Crystal record: MgSc2HfO (P4/mmm)

This crystal was derived from MgSc2ZrO (P4/mmm) by replacing Zr by Hf.

How was it computed?
r2SCAN: meta-GGA DFT (VASP), gave the structure
HSE06: hybrid DFT (VASP), at the r2SCAN geometry
PBEsol: plane-wave DFT (GPAW), relaxed for itself
RPA@r2SCAN: random-phase approximation (VASP), at the r2SCAN geometry

Computing times, on virtual CPUs of a shared Intel Xeon server
Method | k-points | One run
r2SCAN (VASP) | 8×8×8 | not given
r2SCAN (GPAW) | 8×8×8 | 5.9 min on 8 CPUs
PBEsol (GPAW) | 8×8×8 | 7.7 min on 2 CPUs
TPSS (VASP) | 8×8×8 | not given
mBEEF (VASP) | 8×8×8 | not given
HSE06 (VASP) | 8×8×8 | not given
RPA@r2SCAN (VASP) | n/a | not given
One run is the wall time to compute the 5-atom cell from scratch, at fixed geometry with those k-points, plus any analysis of its bands, orbitals and charges, which differs between methods. HSE06 (VASP) takes its exact exchange from every second k-point along each axis. The RPA's time for a cell covers about twenty starts of its program, on the primitive cell and several k-meshes, which count as one run.

The RPA's numerical error is about 5 meV per atom in a crystal with a clear gap and 15 in one without, or at times three times that, so it doesn't resolve smaller differences. HSE06 tends to make a metal's bands too wide and its moments too large, so a GGA is often nearer to measurement. The density of states is a broadened average over interpolated bands, and can be 20% or more from the value at the Fermi level itself.

What does the calculation predict?
Method | Formation energy (eV/atom) | Volume per atom (Å³) | Density of states at E_F (states/eV per atom)
r2SCAN | −1.212 | 17.74 | 0.62
HSE06 | n/a | n/a | 0.47
PBEsol | −1.180 | 17.29 | 0.58
RPA@r2SCAN | −1.137 | n/a | n/a

It has no band gap in r2SCAN, and the states at the Fermi level are mainly Sc d and Hf d. It has none in HSE06 either.

What is known of its stability?
At 0 K, the machine-learned potential MACE-MPA-0 finds no imaginary vibration in a supercell of 80 atoms.

Where are the atoms?
The crystal is tetragonal (P4/mmm). Its primitive cell in POSCAR format:
MgSc2HfO
1.0
4.4884 0 0
0 4.4884 0
0 0 4.4033
O Mg Sc Hf
1 1 2 1
Direct
0.5 0.5 0.5
0 0 0
0 0.5 0.5
0.5 0 0.5
0.5 0.5 0